Relaxed structures: Zr5Te4

In Zr5Te4, one Te atom in 12 was replaced by P, Cl or Se. All runs used one cell of 27 atoms, in which the atoms and the lattice relaxed.

Zr5Te4 (I4/m), relaxed in HSE06:
{"group": "I4/m", "cell": {"a": 10.806, "c": 3.84}, "sites": [["Te", "8h", 0.0521, 0.72, 0], ["Zr", "2a", 0, 0, 0], ["Zr", "8h", 0.1322, 0.1918, 0.5]]}

Zr5Te4 (I4/m), relaxed in HISS:
{"group": "I4/m", "cell": {"a": 10.791, "c": 3.843}, "sites": [["Te", "8h", 0.0519, 0.7207, 0], ["Zr", "2a", 0, 0, 0], ["Zr", "8h", 0.1326, 0.1921, 0.5]]}

P substituting for Te in Zr5Te4 (I4/m), 1 in 12, relaxed in r2SCAN:
27
Lattice="5.4601 -5.3816 -5.7984 5.4478 5.3696 -5.7984 5.4478 5.3696 5.7984" pbc="T T T"
Te 7.855 -0.574 -7.731
Zr 10.857 -0.008 -7.731
Te 10.314 3.024 -7.731
Zr 12.364 2.015 -5.856
Zr 8.851 1.385 -5.785
Te 6.065 2.36 -5.754
Te 13.352 4.765 -5.833
Te 10.359 3.031 -3.871
Zr 4.03 3.31 -3.861
Zr 14.298 6.755 -3.879
Zr 6.916 -3.354 -3.808
Te 7.905 -0.605 -3.831
Zr 7.576 4.057 -3.733
Zr 2.082 -1.428 -1.933
Zr 8.845 1.425 -1.933
Zr 12.339 2.035 -1.933
Te 6.035 2.339 -1.933
P 8.091 5.99 -1.933
Zr 9.449 8.513 -1.933
Zr 7.576 4.057 -0.133
Te 3.048 0.564 0.005
Te 10.359 3.031 0.006
Zr 4.03 3.31 -0.004
Te 6.065 2.36 1.888
Zr 5.456 5.364 1.944
Te 8.495 5.934 1.928
Zr 5.456 5.364 5.787

P substituting for Te in Zr5Te4 (I4/m), 1 in 12, relaxed in PBEsol:
27
Lattice="5.3934 -5.3132 -5.6794 5.3848 5.3049 -5.6794 5.3848 5.3049 5.6794" pbc="T T T"
Te 7.735 -0.541 -7.573
Zr 10.734 -0.002 -7.573
Te 10.211 3.025 -7.573
Zr 8.746 1.393 -5.659
Zr 12.219 1.995 -5.73
Te 13.162 4.728 -5.709
Te 5.971 2.294 -5.642
Te 7.777 -0.577 -3.757
Te 10.254 3.033 -3.786
Zr 3.976 3.271 -3.779
Zr 14.13 6.698 -3.807
Zr 6.834 -3.309 -3.736
Zr 7.481 3.982 -3.676
Zr 2.056 -1.417 -1.893
Zr 8.744 1.414 -1.893
Zr 12.21 2.015 -1.893
Te 5.952 2.277 -1.893
P 8.032 5.898 -1.893
Zr 9.33 8.417 -1.893
Zr 7.481 3.982 -0.11
Zr 0.01 -0.007 -0.012
Te 3.047 0.541 0.008
Te 10.254 3.033 0
Zr 3.976 3.271 -0.007
Te 5.971 2.294 1.855
Zr 5.395 5.298 1.905
Te 8.432 5.846 1.885

P substituting for Te in Zr5Te4 (I4/m), 1 in 12, relaxed in HSE06:
27
Lattice="5.4296 -5.3536 -5.7421 5.4199 5.3442 -5.7421 5.4199 5.3442 5.7421" pbc="T T T"
Te 7.808 -0.558 -7.656
Zr 10.796 -0.005 -7.656
Te 10.269 3.013 -7.656
Zr 12.31 2.014 -5.797
Te 13.277 4.754 -5.777
Zr 8.795 1.394 -5.728
Te 6.022 2.344 -5.695
Zr 6.89 -3.33 -3.773
Te 7.857 -0.591 -3.793
Te 10.315 3.022 -3.835
Zr 3.996 3.287 -3.824
Zr 14.215 6.738 -3.842
Zr 7.543 4.027 -3.703
Zr 2.078 -1.435 -1.914
Zr 8.793 1.431 -1.914
Zr 12.287 2.037 -1.914
Te 5.997 2.327 -1.914
P 8.048 5.949 -1.914
Zr 9.397 8.47 -1.914
Zr 7.543 4.027 -0.125
Te 3.038 0.553 0.001
Te 10.315 3.022 0.007
Zr 3.996 3.287 -0.004
Te 6.022 2.344 1.867
Zr 5.429 5.338 1.928
Te 8.458 5.897 1.913
Zr 5.429 5.338 5.728

P substituting for Te in Zr5Te4 (I4/m), 1 in 12, relaxed in HISS:
27
Lattice="5.4244 -5.347 -5.7481 5.4108 5.3337 -5.7481 5.4108 5.3337 5.7481" pbc="T T T"
Te 7.804 -0.559 -7.664
Zr 10.779 -0.009 -7.664
Te 10.255 2.996 -7.664
Zr 12.299 2.008 -5.801
Te 13.265 4.74 -5.785
Zr 8.779 1.391 -5.735
Te 6.015 2.346 -5.695
Zr 6.888 -3.326 -3.779
Te 7.854 -0.593 -3.795
Te 10.303 3.007 -3.842
Zr 3.984 3.277 -3.827
Zr 14.19 6.724 -3.845
Zr 7.539 4.018 -3.7
Zr 2.079 -1.443 -1.916
Zr 8.777 1.435 -1.916
Zr 12.272 2.033 -1.916
Te 5.987 2.329 -1.916
P 8.022 5.94 -1.916
Zr 9.38 8.447 -1.916
Zr 7.539 4.018 -0.132
Te 3.025 0.549 -0.001
Te 10.303 3.007 0.01
Zr 3.984 3.277 -0.005
Te 6.015 2.346 1.863
Zr 5.418 5.328 1.932
Te 8.436 5.883 1.917
Zr 5.418 5.328 5.732

Cl substituting for Te in Zr5Te4 (I4/m), 1 in 12, relaxed in r2SCAN:
27
Lattice="5.4358 -5.411 -5.755 5.4256 5.4007 -5.755 5.4256 5.4007 5.755" pbc="T T T"
Te 7.835 -0.577 -7.673
Te 10.303 3.026 -7.673
Zr 12.32 2.041 -5.79
Te 6 2.353 -5.766
Te 13.254 4.831 -5.763
Zr 8.788 1.427 -5.747
Zr 6.894 -3.36 -3.801
Te 7.828 -0.57 -3.829
Te 10.313 3.046 -3.839
Zr 4.005 3.332 -3.849
Zr 7.503 3.976 -3.828
Zr 14.213 6.827 -3.844
Zr 2.094 -1.427 -1.918
Zr 8.788 1.443 -1.918
Zr 12.315 2.048 -1.918
Te 5.997 2.361 -1.918
Zr 5.427 5.398 -1.918
Cl 8.2 6.006 -1.918
Zr 9.389 8.695 -1.918
Zr 0.011 -0.003 -0.007
Te 3.067 0.554 0.027
Te 10.313 3.046 0.003
Zr 4.005 3.332 0.013
Zr 7.503 3.976 -0.009
Te 6 2.353 1.93
Zr 5.437 5.398 1.925
Te 8.493 5.955 1.891

Cl substituting for Te in Zr5Te4 (I4/m), 1 in 12, relaxed in PBEsol:
27
Lattice="5.3714 -5.3353 -5.6502 5.3624 5.3262 -5.6502 5.3624 5.3262 5.6502" pbc="T T T"
Te 7.711 -0.552 -7.534
Zr 10.729 -0.011 -7.534
Te 10.192 3.023 -7.534
Zr 12.174 2.009 -5.682
Te 5.928 2.292 -5.651
Te 13.074 4.77 -5.662
Zr 8.694 1.411 -5.641
Te 7.711 -0.556 -3.755
Te 10.207 3.039 -3.769
Zr 3.953 3.287 -3.774
Zr 14.057 6.737 -3.776
Zr 6.811 -3.318 -3.735
Zr 7.414 3.928 -3.739
Zr 2.066 -1.416 -1.883
Zr 8.69 1.429 -1.883
Zr 12.178 2.019 -1.883
Te 5.913 2.288 -1.883
Cl 8.098 5.929 -1.883
Zr 9.281 8.56 -1.883
Zr 0.011 -0.004 -0.01
Te 3.061 0.534 0.023
Te 10.207 3.039 0.002
Zr 3.953 3.287 0.008
Zr 7.414 3.928 -0.027
Te 5.928 2.292 1.884
Zr 5.373 5.322 1.894
Te 8.423 5.86 1.86

Cl substituting for Te in Zr5Te4 (I4/m), 1 in 12, relaxed in HSE06:
27
Lattice="5.4092 -5.3898 -5.6984 5.3948 5.3754 -5.6984 5.3948 5.3754 5.6984" pbc="T T T"
Te 7.784 -0.571 -7.598
Te 10.256 3.009 -7.598
Zr 8.729 1.424 -5.692
Zr 12.264 2.031 -5.733
Te 5.963 2.344 -5.707
Te 13.177 4.81 -5.706
Zr 6.87 -3.344 -3.764
Te 7.782 -0.566 -3.791
Te 10.265 3.027 -3.803
Zr 3.972 3.311 -3.809
Zr 7.473 3.952 -3.786
Zr 14.124 6.799 -3.805
Zr 2.096 -1.431 -1.899
Zr 8.731 1.44 -1.899
Zr 12.259 2.038 -1.899
Te 5.957 2.345 -1.899
Zr 5.393 5.373 -1.899
Cl 8.146 5.971 -1.899
Zr 9.33 8.651 -1.899
Zr 0.012 -0.003 -0.007
Te 3.059 0.543 0.024
Te 10.265 3.027 0.004
Zr 3.972 3.311 0.01
Zr 7.473 3.952 -0.013
Te 5.963 2.344 1.908
Zr 5.407 5.373 1.906
Te 8.454 5.919 1.876

Cl substituting for Te in Zr5Te4 (I4/m), 1 in 12, relaxed in HISS:
27
Lattice="5.4017 -5.3846 -5.7022 5.3848 5.3676 -5.7022 5.3848 5.3676 5.7022" pbc="T T T"
Te 7.777 -0.571 -7.603
Te 10.241 2.995 -7.603
Zr 8.709 1.425 -5.697
Zr 12.25 2.03 -5.735
Te 5.95 2.348 -5.712
Te 13.16 4.803 -5.709
Zr 6.865 -3.338 -3.768
Te 7.776 -0.565 -3.795
Te 10.248 3.013 -3.805
Zr 3.961 3.304 -3.812
Zr 7.465 3.941 -3.789
Zr 14.094 6.792 -3.807
Zr 2.098 -1.433 -1.901
Zr 8.712 1.44 -1.901
Zr 12.242 2.034 -1.901
Te 5.946 2.35 -1.901
Zr 5.382 5.365 -1.901
Cl 8.127 5.956 -1.901
Zr 9.308 8.637 -1.901
Zr 0.013 -0.002 -0.005
Te 3.049 0.541 0.024
Te 10.248 3.013 0.003
Zr 3.961 3.304 0.01
Zr 7.465 3.941 -0.013
Te 5.95 2.348 1.911
Zr 5.397 5.366 1.906
Te 8.433 5.908 1.877

Se substituting for Te in Zr5Te4 (I4/m), 1 in 12, relaxed in r2SCAN:
27
Lattice="5.443 -5.3998 -5.7896 5.4339 5.3907 -5.7896 5.4339 5.3907 5.7896" pbc="T T T"
Te 7.84 -0.574 -7.72
Zr 10.859 -0.007 -7.72
Te 10.302 3.03 -7.72
Zr 8.813 1.41 -5.781
Zr 12.319 2.04 -5.817
Te 6.024 2.358 -5.777
Te 13.289 4.805 -5.806
Te 10.319 3.038 -3.86
Zr 4.015 3.325 -3.863
Zr 14.247 6.801 -3.868
Zr 6.885 -3.351 -3.832
Te 7.855 -0.586 -3.844
Zr 7.525 4.008 -3.807
Zr 2.08 -1.424 -1.93
Zr 8.806 1.428 -1.93
Zr 12.312 2.046 -1.93
Te 6.01 2.355 -1.93
Se 8.248 5.992 -1.93
Zr 9.421 8.636 -1.93
Zr 7.525 4.008 -0.053
Zr 0.008 -0.003 -0.007
Te 3.052 0.562 0.01
Te 10.319 3.038 0
Zr 4.015 3.325 0.003
Te 6.024 2.358 1.917
Zr 5.442 5.388 1.937
Te 8.486 5.953 1.919

Se substituting for Te in Zr5Te4 (I4/m), 1 in 12, relaxed in PBEsol:
27
Lattice="5.3771 -5.3322 -5.6779 5.3688 5.324 -5.6779 5.3688 5.324 5.6779" pbc="T T T"
Te 7.716 -0.549 -7.571
Zr 10.729 -0.004 -7.571
Te 10.192 3.026 -7.571
Zr 8.708 1.404 -5.666
Zr 12.175 2.013 -5.702
Te 5.938 2.298 -5.664
Te 13.098 4.759 -5.693
Zr 6.806 -3.311 -3.761
Te 7.729 -0.565 -3.77
Te 10.21 3.033 -3.784
Zr 3.959 3.286 -3.787
Zr 14.077 6.728 -3.797
Zr 7.434 3.949 -3.735
Zr 2.054 -1.415 -1.893
Zr 8.703 1.416 -1.893
Zr 12.175 2.021 -1.893
Te 5.925 2.294 -1.893
Se 8.175 5.905 -1.893
Zr 9.301 8.527 -1.893
Zr 7.434 3.949 -0.05
Zr 0.008 -0.004 -0.008
Te 3.047 0.541 0.01
Te 10.21 3.033 -0.002
Zr 3.959 3.286 0.001
Te 5.938 2.298 1.879
Zr 5.376 5.32 1.901
Te 8.416 5.865 1.883

Se substituting for Te in Zr5Te4 (I4/m), 1 in 12, relaxed in HSE06:
27
Lattice="5.4155 -5.3765 -5.7298 5.4043 5.3653 -5.7298 5.4043 5.3653 5.7298" pbc="T T T"
Te 7.792 -0.564 -7.64
Zr 10.801 -0.008 -7.64
Te 10.257 3.016 -7.64
Zr 12.266 2.034 -5.757
Zr 8.756 1.412 -5.722
Te 5.983 2.345 -5.716
Te 13.212 4.79 -5.745
Zr 6.862 -3.331 -3.793
Te 7.808 -0.576 -3.804
Te 10.274 3.023 -3.821
Zr 3.981 3.303 -3.823
Zr 7.494 3.979 -3.769
Zr 14.16 6.778 -3.828
Zr 2.08 -1.43 -1.91
Zr 8.75 1.43 -1.91
Zr 12.26 2.042 -1.91
Te 5.97 2.342 -1.91
Se 8.205 5.954 -1.91
Zr 9.359 8.589 -1.91
Zr 7.494 3.979 -0.051
Zr 0.008 -0.003 -0.008
Te 3.043 0.55 0.009
Te 10.274 3.023 0.001
Zr 3.981 3.303 0.003
Te 5.983 2.345 1.896
Zr 5.412 5.362 1.918
Te 8.448 5.915 1.901

Se substituting for Te in Zr5Te4 (I4/m), 1 in 12, relaxed in HISS:
27
Lattice="5.4087 -5.3698 -5.7336 5.3955 5.3566 -5.7336 5.3955 5.3566 5.7336" pbc="T T T"
Te 7.787 -0.564 -7.645
Zr 10.784 -0.01 -7.645
Te 10.244 3.002 -7.645
Zr 12.253 2.032 -5.759
Zr 8.739 1.412 -5.727
Te 5.972 2.347 -5.718
Te 13.199 4.782 -5.749
Zr 6.857 -3.324 -3.797
Te 7.804 -0.575 -3.807
Te 10.26 3.01 -3.824
Zr 3.969 3.294 -3.826
Zr 7.487 3.969 -3.771
Zr 14.135 6.769 -3.829
Zr 2.082 -1.434 -1.911
Zr 8.732 1.431 -1.911
Zr 12.246 2.039 -1.911
Te 5.96 2.346 -1.911
Se 8.182 5.944 -1.911
Zr 9.342 8.573 -1.911
Zr 7.487 3.969 -0.052
Zr 0.008 -0.003 -0.008
Te 3.033 0.547 0.008
Te 10.26 3.01 0.001
Zr 3.969 3.294 0.003
Te 5.972 2.347 1.896
Zr 5.404 5.354 1.92
Te 8.428 5.904 1.903
